Computed properties of W2CoNi4Cu (P4/mmm)

This crystal was built from W2CoPt4Cu (P4/mmm; itself made from FePt2Ni by substitution) by replacing Pt by Ni.

How was it computed?
We optimised the atoms and lattice with plane-wave r2SCAN in VASP, keeping the symmetry. For comparison we relaxed it with PBEsol (VASP) and the machine-learned potential SevenNet-0.

Computing times, on virtual CPUs of a shared Intel Xeon server
Method | k-points | One run
r2SCAN (VASP) | 10×10×5 | not given
PBEsol (VASP) | 10×10×5 | not given
TM (VASP) | 10×10×5 | not given
SevenNet-0 | n/a | under 1 s on 1 CPU
PBEsol+DMFT (w2dynamics) | 12×12×6 | 25 min on 8 CPUs
One run is the wall time to compute the 8-atom cell from scratch, at fixed geometry with those k-points, plus any analysis of its bands, orbitals and charges, which differs between methods. DMFT's k-points and times are for primitive cells, which can have fewer atoms, and one run covers its bands and all the iterations of its loop.

The properties listed below are for a state with no moment on Co or Ni. The density of states is a broadened average over interpolated bands, and can be 20% or more from the value at the Fermi level itself.

What does the calculation predict?
Method | Formation energy (eV/atom) | Volume per atom (Å³) | Bulk modulus (GPa) | Density of states at E_F (states/eV per atom)
r2SCAN | 0.289 | 11.84 | n/a | 1.82
PBEsol | 0.185 | 11.72 | n/a | 1.87
SevenNet-0 | −0.036 | 12.14 | 264 | n/a

It has no band gap in r2SCAN, and the states at the Fermi level are mainly Ni d and W d. The force field EAM has no result, as it relaxes the crystal to another structure. Dynamical mean-field theory (PBEsol+DMFT in w2dynamics; U = 7.3 eV and J = 0.88 eV on Co d; U = 9.4 eV and J = 0.98 eV on Cu d; U = 8.5 eV and J = 0.93 eV on Ni d) describes the paramagnet at 600 K. Such results depend on U and J. The paramagnet is a Fermi liquid. It has a mass enhancement of 1.2 and no large unscreened d moment.

What is known of its stability?
At 0 K, SevenNet-0 finds no imaginary vibration in a supercell of 32 atoms. In r2SCAN it is unstable against its elements.

Where are the atoms?
The crystal is tetragonal (P4/mmm). Its primitive cell in JSON:
{"lattice_angstrom": [[3.6151, 0.0, 0.0], [0.0, 3.6151, 0.0], [0.0, 0.0, 7.2506]], "species": ["Co", "Cu", "W", "W", "Ni", "Ni", "Ni", "Ni"], "fractional": [[0.5, 0.5, 0.0], [0.5, 0.5, 0.5], [0.0, 0.0, 0.0], [0.0, 0.0, 0.5], [0.5, 0.0, 0.2485], [0.0, 0.5, 0.2485], [0.5, 0.0, 0.7515], [0.0, 0.5, 0.7515]]}